Relaxed structures: RuPt

Films of RuPt with (10-11) faces were cut to different thicknesses. Each has the bulk's composition, and bare surfaces. Indices refer to the conventional cell of the ordered crystal (R-3m). On the cubic axes of the simpler crystal in which Ru and Pt aren't told apart, (10-11) is of the type {533}. The in-plane lattice was held at the bulk's, and all atoms relaxed.

RuPt (R-3m), relaxed in r2SCAN:
{"group": "R-3m", "cell": {"a": 2.715, "c": 27.137}, "sites": [["Pt", "6c", 0, 0, 0.3778], ["Ru", "6c", 0, 0, 0.1292]]}

The (10-11) surface of RuPt (R-3m), 4.7 Å film, relaxed in r2SCAN:
8
Lattice="2.7153 0 0 -1.3576 9.0812 0 0 0 17.0954" pbc="T T F"
Pt 1.358 7.728 6.847
Ru 0 5.521 7.358
Ru 1.358 3.372 7.647
Pt 0 1.052 7.796
Pt 0 7.415 9.299
Ru 1.358 5.096 9.449
Ru 0 2.946 9.737
Pt 1.358 0.739 10.249

The (10-11) surface of RuPt (R-3m), 4.7 Å film, relaxed in PBEsol:
8
Lattice="2.7044 0 0 -1.3522 9.0071 0 0 0 17.0954" pbc="T T F"
Pt 1.352 7.623 6.755
Ru 0 5.429 7.307
Ru 1.352 3.293 7.689
Pt 0 0.955 7.923
Pt 0 7.443 9.172
Ru 1.352 5.105 9.407
Ru 0 2.969 9.789
Pt 1.352 0.775 10.34

The (10-11) surface of RuPt (R-3m), 7.0 Å film, relaxed in r2SCAN:
12
Lattice="2.7153 0 0 -1.3576 9.0812 0 0 0 19.4287" pbc="T T F"
Pt 1.358 7.685 6.613
Ru 0 5.469 7.276
Ru 1.358 3.318 7.735
Pt 0 0.985 8.013
Pt 0 7.569 8.98
Ru 1.358 5.188 9.45
Ru 0 3.075 9.978
Pt 1.358 0.694 10.448
Pt 1.358 7.277 11.416
Ru 0 4.945 11.694
Ru 1.358 2.793 12.152
Pt 0 0.577 12.815

The (10-11) surface of RuPt (R-3m), 7.0 Å film, relaxed in PBEsol:
12
Lattice="2.7044 0 0 -1.3522 9.0071 0 0 0 19.4287" pbc="T T F"
Pt 1.352 7.616 6.611
Ru 0 5.416 7.273
Ru 1.352 3.273 7.748
Pt 0 0.953 8.047
Pt 0 7.513 8.956
Ru 1.352 5.156 9.449
Ru 0 3.039 9.98
Pt 1.352 0.682 10.472
Pt 1.352 7.242 11.382
Ru 0 4.923 11.681
Ru 1.352 2.779 12.156
Pt 0 0.58 12.818

The (10-11) surface of RuPt (R-3m), 9.3 Å film, relaxed in r2SCAN:
16
Lattice="2.7153 0 0 -1.3576 9.0812 0 0 0 21.762" pbc="T T F"
Pt 1.358 7.653 6.569
Ru 0 5.434 7.249
Ru 1.358 3.305 7.754
Pt 0 0.961 8.059
Pt 0 7.605 8.9
Ru 1.358 5.188 9.419
Ru 0 3.09 9.987
Pt 1.358 0.739 10.507
Pt 1.358 7.319 11.255
Ru 0 4.968 11.775
Ru 1.358 2.87 12.343
Pt 0 0.453 12.862
Pt 0 7.097 13.703
Ru 1.358 4.753 14.008
Ru 0 2.624 14.513
Pt 1.358 0.405 15.193

The (10-11) surface of RuPt (R-3m), 9.3 Å film, relaxed in PBEsol:
16
Lattice="2.7044 0 0 -1.3522 9.0071 0 0 0 21.762" pbc="T T F"
Pt 1.352 7.597 6.585
Ru 0 5.392 7.259
Ru 1.352 3.268 7.767
Pt 0 0.942 8.084
Pt 0 7.542 8.901
Ru 1.352 5.152 9.429
Ru 0 3.052 9.993
Pt 1.352 0.725 10.517
Pt 1.352 7.267 11.245
Ru 0 4.94 11.769
Ru 1.352 2.84 12.333
Pt 0 0.451 12.861
Pt 0 7.05 13.678
Ru 1.352 4.724 13.995
Ru 0 2.6 14.503
Pt 1.352 0.395 15.177
